Relaxed structures: Ti4CrAlN2

A uniaxial stress strained Ti4CrAlN2 along [0001]. Positive strain is tensile. The atoms and the rest of the lattice relaxed, so that the only stress is the imposed one.

Ti4CrAlN2 (P-6m2), -0.5% uniaxial strain along [0001], spin-polarized, relaxed in PBEsol (VASP):
{"group": "P-6m2", "cell": {"a": 2.937, "c": 13.353}, "sites": [["Al", "1a", 0, 0, 0], ["Cr", "1f", "2/3", "1/3", 0.5], ["N", "2h", "1/3", "2/3", 0.2527], ["Ti", "2g", 0, 0, 0.3426], ["Ti", "2i", "2/3", "1/3", 0.1664]]}

Ti4CrAlN2 (P-6m2), +0.5% uniaxial strain along [0001], spin-polarized, relaxed in PBEsol (VASP):
{"group": "P-6m2", "cell": {"a": 2.932, "c": 13.487}, "sites": [["Al", "1a", 0, 0, 0], ["Cr", "1f", "2/3", "1/3", 0.5], ["N", "2h", "1/3", "2/3", 0.2527], ["Ti", "2g", 0, 0, 0.342], ["Ti", "2i", "2/3", "1/3", 0.1666]]}

Ti4CrAlN2 (P-6m2), +1% uniaxial strain along [0001], spin-polarized, relaxed in PBEsol (VASP):
{"group": "P-6m2", "cell": {"a": 2.929, "c": 13.554}, "sites": [["Al", "1a", 0, 0, 0], ["Cr", "1f", "2/3", "1/3", 0.5], ["N", "2h", "1/3", "2/3", 0.2527], ["Ti", "2g", 0, 0, 0.3417], ["Ti", "2i", "2/3", "1/3", 0.1667]]}

Ti4CrAlN2 (P-6m2), +1% uniaxial strain along [0001], other dimensions held, spin-polarized, relaxed in PBEsol (VASP):
{"group": "P-6m2", "cell": {"a": 2.934, "c": 13.554}, "sites": [["Al", "1a", 0, 0, 0], ["Cr", "1f", "2/3", "1/3", 0.5], ["N", "2h", "1/3", "2/3", 0.2526], ["Ti", "2g", 0, 0, 0.3416], ["Ti", "2i", "2/3", "1/3", 0.1668]]}
